Relaxed structures: Th2Ge

Films of Th2Ge with (101) faces were cut to different thicknesses. Each has the bulk's composition, and bare surfaces. The in-plane lattice was held at the bulk's, and all atoms relaxed.

Th2Ge (I4/mcm), relaxed in r2SCAN:
{"group": "I4/mcm", "cell": {"a": 7.429, "c": 6.084}, "sites": [["Ge", "4a", 0, 0, 0.25], ["Th", "8h", 0.1635, 0.3365, 0.5]]}

Th2Ge (I4/mcm), relaxed in PBEsol:
{"group": "I4/mcm", "cell": {"a": 7.326, "c": 5.976}, "sites": [["Ge", "4a", 0, 0, 0.25], ["Th", "8h", 0.1637, 0.3363, 0]]}

Th2Ge (I4/mcm), relaxed in r2SCAN+rVV10:
{"group": "I4/mcm", "cell": {"a": 7.398, "c": 6.054}, "sites": [["Ge", "4a", 0, 0, 0.25], ["Th", "8h", 0.1634, 0.3366, 0.5]]}

The (101) surface of Th2Ge (I4/mcm), 4.6 Å film, relaxed in r2SCAN:
6
Lattice="6.0702 -0.005 0 -1.52 5.8768 0 0 0 16.1145" pbc="T T F"
Th 3.916 3.036 6.641
Ge 5.403 0.263 6.671
Th 0.737 5.655 7.482
Th 0.781 2.567 8.633
Ge 3.705 2.077 9.444
Th 3.672 5.181 9.474

The (101) surface of Th2Ge (I4/mcm), 4.6 Å film, relaxed in PBEsol:
6
Lattice="5.9801 -0.0001 0 -1.4927 5.7908 0 0 0 16.1145" pbc="T T F"
Th 3.803 3.053 6.646
Ge 5.35 0.326 6.697
Th 0.785 5.587 7.509
Th 0.717 2.517 8.605
Ge 3.625 1.987 9.418
Th 3.679 5.051 9.469

The (101) surface of Th2Ge (I4/mcm), 4.6 Å film, relaxed in r2SCAN+rVV10:
6
Lattice="6.0438 -0.0039 0 -1.5123 5.8515 0 0 0 16.1145" pbc="T T F"
Th 3.887 3.035 6.637
Ge 5.384 0.274 6.674
Th 0.744 5.633 7.484
Th 0.769 2.554 8.63
Ge 3.685 2.057 9.44
Th 3.669 5.148 9.478

The (101) surface of Th2Ge (I4/mcm), 6.9 Å film, relaxed in r2SCAN:
9
Lattice="6.0702 -0.005 0 -1.52 5.8768 0 0 0 18.4298" pbc="T T F"
Th 3.727 3.284 6.618
Ge 5.249 0.541 6.904
Th 0.721 5.707 7.369
Th 0.804 2.644 8.726
Ge 3.817 1.784 9.215
Th 3.882 4.958 9.704
Th 0.798 5.648 11.061
Ge 2.255 2.86 11.526
Th 5.292 2.071 11.812

The (101) surface of Th2Ge (I4/mcm), 6.9 Å film, relaxed in PBEsol:
9
Lattice="5.9801 -0.0001 0 -1.4927 5.7908 0 0 0 18.4298" pbc="T T F"
Th 3.649 3.26 6.665
Ge 5.163 0.562 6.937
Th 0.708 5.614 7.395
Th 0.797 2.602 8.738
Ge 3.76 1.76 9.215
Th 3.823 4.891 9.692
Th 0.782 5.557 11.035
Ge 2.251 2.819 11.492
Th 5.241 2.027 11.765

The (101) surface of Th2Ge (I4/mcm), 6.9 Å film, relaxed in r2SCAN+rVV10:
9
Lattice="6.0438 -0.0039 0 -1.5123 5.8515 0 0 0 18.4298" pbc="T T F"
Th 3.709 3.272 6.619
Ge 5.228 0.543 6.909
Th 0.719 5.677 7.376
Th 0.802 2.633 8.727
Ge 3.802 1.779 9.215
Th 3.865 4.938 9.702
Th 0.79 5.622 11.054
Ge 2.249 2.851 11.521
Th 5.271 2.062 11.811

The (101) surface of Th2Ge (I4/mcm), 9.3 Å film, relaxed in r2SCAN:
12
Lattice="6.0702 -0.005 0 -1.52 5.8768 0 0 0 20.745" pbc="T T F"
Th 3.851 3.224 6.627
Ge 5.384 0.44 6.791
Th 0.819 5.67 7.351
Th 0.804 2.585 8.721
Ge 3.814 1.782 9.283
Th 3.846 4.907 9.626
Th 0.71 5.659 11.119
Ge 2.262 2.908 11.462
Th 5.272 2.105 12.024
Th 3.737 4.896 13.394
Ge 0.692 4.249 13.954
Th 2.225 1.465 14.118

The (101) surface of Th2Ge (I4/mcm), 9.3 Å film, relaxed in PBEsol:
12
Lattice="5.9801 -0.0001 0 -1.4927 5.7908 0 0 0 20.745" pbc="T T F"
Th 3.76 3.244 6.693
Ge 5.277 0.507 6.895
Th 0.797 5.593 7.394
Th 0.802 2.558 8.76
Ge 3.78 1.746 9.27
Th 3.794 4.825 9.654
Th 0.703 5.592 11.091
Ge 2.21 2.881 11.475
Th 5.188 2.068 11.985
Th 3.7 4.825 13.351
Ge 0.712 4.12 13.85
Th 2.229 1.383 14.052

The (101) surface of Th2Ge (I4/mcm), 9.3 Å film, relaxed in r2SCAN+rVV10:
12
Lattice="6.0438 -0.0039 0 -1.5123 5.8515 0 0 0 20.745" pbc="T T F"
Th 3.827 3.216 6.634
Ge 5.357 0.449 6.805
Th 0.813 5.643 7.359
Th 0.799 2.575 8.729
Ge 3.798 1.774 9.284
Th 3.832 4.888 9.631
Th 0.706 5.634 11.114
Ge 2.253 2.897 11.461
Th 5.251 2.095 12.016
Th 3.725 4.879 13.386
Ge 0.693 4.222 13.94
Th 2.224 1.454 14.111

The (101) surface of Th2Ge (I4/mcm), 11.6 Å film, relaxed in r2SCAN:
15
Lattice="6.0702 -0.005 0 -1.52 5.8768 0 0 0 23.0603" pbc="T T F"
Th 3.81 3.256 6.607
Ge 5.307 0.503 6.835
Th 0.758 5.674 7.313
Th 0.845 2.584 8.703
Ge 3.857 1.73 9.204
Th 3.861 4.878 9.617
Th 0.728 5.667 11.096
Ge 2.266 2.914 11.53
Th 5.316 2.112 11.964
Th 3.769 4.949 13.443
Ge 0.723 4.159 13.856
Th 2.301 1.456 14.357
Th 5.315 2.143 15.747
Ge -0.828 5.257 16.225
Th 2.212 4.494 16.453

The (101) surface of Th2Ge (I4/mcm), 11.6 Å film, relaxed in PBEsol:
15
Lattice="5.9801 -0.0001 0 -1.4927 5.7908 0 0 0 23.0603" pbc="T T F"
Th 3.708 3.254 6.681
Ge 5.192 0.546 6.932
Th 0.728 5.598 7.38
Th 0.82 2.556 8.762
Ge 3.795 1.71 9.232
Th 3.801 4.813 9.65
Th 0.72 5.587 11.103
Ge 2.234 2.873 11.53
Th 5.24 2.084 11.957
Th 3.722 4.875 13.41
Ge 0.718 4.095 13.828
Th 2.28 1.425 14.298
Th 5.248 2.094 15.68
Ge -0.758 5.156 16.128
Th 2.235 4.396 16.379

The (101) surface of Th2Ge (I4/mcm), 11.6 Å film, relaxed in r2SCAN+rVV10:
15
Lattice="6.0438 -0.0039 0 -1.5123 5.8515 0 0 0 23.0603" pbc="T T F"
Th 3.795 3.24 6.615
Ge 5.292 0.498 6.841
Th 0.759 5.646 7.326
Th 0.837 2.573 8.718
Ge 3.836 1.729 9.216
Th 3.845 4.863 9.625
Th 0.724 5.642 11.098
Ge 2.258 2.904 11.53
Th 5.293 2.102 11.963
Th 3.759 4.93 13.435
Ge 0.727 4.138 13.844
Th 2.292 1.445 14.342
Th 5.288 2.137 15.734
Ge -0.829 5.241 16.219
Th 2.2 4.476 16.445
